GdCo5As2P (Cmcm)

The starting structure is that of LaCo5P3 (Cmcm), with La replaced by Gd, and the P on one of its sites replaced by As.

Method
VASP relaxed the atoms and the lattice in PBE+U, with PBE PAW potentials (P, Co, As, Gd), a 520 eV cutoff, Gaussian smearing of 0.1 eV, U = 6 eV on Gd f and 8×8×2 k-points along the computed cell's own vectors. The spins are collinear and spin–orbit coupling is left out, so no moment has an orbital part. An atom's moment is the part within a sphere round it, so the atoms' moments needn't add up to the cell's. In a test, a search of spin orders like the one below ended with antiparallel spins for three in four known antiferromagnets, and with parallel ones for seven in eight ferromagnets.

Computing times, on virtual CPUs of a shared server
Method | k-points | Work | Runs | Total CPU time
PBE+U (VASP) | 8×8×2 | 1 cell of 18 atoms, relaxed | 6 | 21 h
A total includes any relaxation, mostly from another method's geometry, and further runs for band edges, spin states, other properties or references, whose cells and meshes can differ.

The PBE+U formation energy is against the pure elements, each relaxed by the same method, and has no fitted corrections. In a test on known compounds, such values lay typically 0.05 eV per atom from measured enthalpies, and over 0.18 in one case of ten. It doesn't show whether the crystal is stable against other compounds.

Structure
The crystal is orthorhombic, Cmcm (No. 63), with a = 3.652 Å, b = 11.795 Å, c = 11.592 Å. These and the sites are of the conventional cell, and the computed one has 18 atoms.

Element | Site | Position | Spin moment in PBE+U (μB)
P | 4c | 0, 0.6080, 1/4 | 0.00
Co | 8f | 0, 0.0539, 0.1469 | −0.41
Co | 8f | 0, 0.6935, 0.0771 | −0.18
Co | 4b | 0, 1/2, 0 | −0.29
As | 8f | 0, 0.1202, 0.5441 | 0.00
Gd | 4c | 0, 0.3337, 1/4 | 6.92

Results
Net spin moment of the 18-atom cell: PBE+U gives 11.58 μB
Formation energy: PBE+U gives −0.529 eV/atom
Volume: PBE+U gives 13.87 Å³ per atom

In PBE+U the state given has antiparallel spins that don't cancel, and no gap or one of under 0.1 eV. Its spins started with sizes of 2.5 μB on Co and 7 μB on Gd. The crystal was first relaxed from a start with the spin of Gd opposed to those of the 3d metals, and two other patterns of signs were then tried at that geometry. The first state is the one given. The nearest other had antiparallel spins that cancel, and lay within 1 meV per atom of Co or Gd of it, above or below. So small a difference leaves the true order open. The relaxation kept the symmetry of the atoms and their starting spins. Any distortions of under 0.02 Å were then averaged out.